Relaxed structures: Ta2VC3

One point defect at a time was put into Ta2VC3: V vacancy; Ta-on-V antisite; H interstitial. The perfect cell has 24 atoms. Its lattice was held, and the atoms relaxed.

A neutral Ta-on-V antisite in Ta2VC3 (P-3m1), 24-atom cell, relaxed in PBE (VASP):
{"group": "P-3m1", "cell": {"a": 6.229, "c": 7.528}, "sites": [["C", "1a", 0, 0, 0], ["C", "2d", "1/3", "2/3", 0.6553], ["C", "3e", 0, 0.5, 0], ["C", "6i", 0.169, 0.3381, 0.3408], ["Ta", "1b", 0, 0, 0.5], ["Ta", "2d", "1/3", "2/3", 0.1767], ["Ta", "6i", 0.1684, 0.3367, 0.8276], ["V", "3f", 0, 0.5, 0.5]]}

A neutral H interstitial in Ta2VC3 (P-3m1), 24-atom cell, relaxed in PBE (VASP):
{"group": "P3m1", "cell": {"a": 6.229, "c": 7.528}, "sites": [["C", "1a", 0, 0, 0.3504], ["C", "1b", "1/3", "2/3", 0.0146], ["C", "1c", "2/3", "1/3", 0.6701], ["C", "3d", 0.0016, 0.5008, 0.3581], ["C", "3d", 0.1664, 0.3327, 0.6695], ["C", "3d", 0.3365, 0.1682, 0.0119], ["H", "1c", "2/3", "1/3", 0.5198], ["Ta", "1a", 0, 0, 0.8406], ["Ta", "1c", "2/3", "1/3", 0.1913], ["Ta", "3d", 0.005, 0.5025, 0.8375], ["Ta", "3d", 0.1661, 0.3322, 0.1859], ["V", "1b", "1/3", "2/3", 0.5063], ["V", "3d", 0.298, 0.149, 0.5137]]}
